Tetragonal VCo3Al2 from first principles

VCo3Al2 was modelled from MnCo3Al2 (P4/mmm) by replacing Mn by V.

Method
PBEsol: plane-wave DFT (our DFT code), gave the structure
SevenNet-l3i5: machine-learned potential, relaxed for itself
r2SCAN: meta-GGA DFT (our DFT code), relaxed for itself
OFR2: meta-GGA DFT (VASP), relaxed for itself

Computing times, on virtual CPUs of a shared AMD EPYC server
Method | k-points | One run
PBEsol (our DFT code) | 13×13×5 | 51 s on 1 CPU
r2SCAN (our DFT code) | 13×13×5 | 38 s on 1 CPU
OFR2 (VASP) | 13×13×5 | not given
HSE06 (our DFT code) | 11×11×4 | 57 s on 8 CPUs
SevenNet-l3i5 | n/a | under 1 s on 1 CPU
PBEsol+DMFT (w2dynamics) | 18×18×6 | not given
One run is the wall time to compute the 6-atom cell from scratch, at fixed geometry with those k-points, plus any analysis of its bands, orbitals and charges, which differs between methods. DMFT's k-points and times are for primitive cells, which can have fewer atoms, and one run covers its bands and all the iterations of its loop.

OFR2 is an orbital-free form of r2SCAN, made for metals, which takes the density's Laplacian in place of the kinetic energy density. The density of states is a broadened average over interpolated bands, and can be 20% or more from the value at the Fermi level itself. The spins were started parallel, and another order may lie lower. A review of the runs doubts the density of states, spin moment per atom and formation energy from HSE06 (our DFT code), as the run may have ended in a false, metastable or unconverged electronic or spin state.

Properties
Formation energy (eV/atom): PBEsol gives −0.453, SevenNet-l3i5 gives −0.491, r2SCAN gives −0.422, OFR2 gives −0.465
Spin moment per atom (μB): PBEsol gives 0.35, r2SCAN gives 0.38, OFR2 gives 0.37
Volume per atom (Å³): PBEsol gives 11.44, SevenNet-l3i5 gives 11.68, r2SCAN gives 11.62, OFR2 gives 11.45
Bulk modulus (GPa): PBEsol gives 197, SevenNet-l3i5 gives 212
Density of states at E_F (states/eV per atom): PBEsol gives 0.73, r2SCAN gives 0.57, OFR2 gives 0.63
Shear modulus (GPa): PBEsol gives 90, SevenNet-l3i5 gives 51
Debye temperature from elasticity (K): PBEsol gives 537, SevenNet-l3i5 gives 408
Highest phonon at Γ (cm⁻¹): PBEsol gives 373, SevenNet-l3i5 gives 316

It has no band gap in PBEsol, and the states at the Fermi level are mainly Co d and V d. Local-orbital LDA in the program SIESTA disagrees on the spin moment per atom, giving 0.00 μB. Dynamical mean-field theory (PBEsol+DMFT in w2dynamics; U = 7.3 eV and J = 0.88 eV on Co d; U = 4.9 eV and J = 0.64 eV on V d) describes the paramagnet at 600 K. Such results depend on U and J. The paramagnet is a Fermi liquid. It has a mass enhancement of 1.6 and no large unscreened d moment.

Stability
At 0 K, PBEsol finds no imaginary vibration at the zone centre.

Structure
The crystal is tetragonal (P4/mmm). Its primitive cell in POSCAR format:
VCo3Al2
1.0
2.8211 0 0
0 2.8211 0
0 0 8.621
Al V Co
2 1 3
Direct
0 0 0.3354
0 0 0.6646
0 0 0
0.5 0.5 0.5
0.5 0.5 0.1626
0.5 0.5 0.8374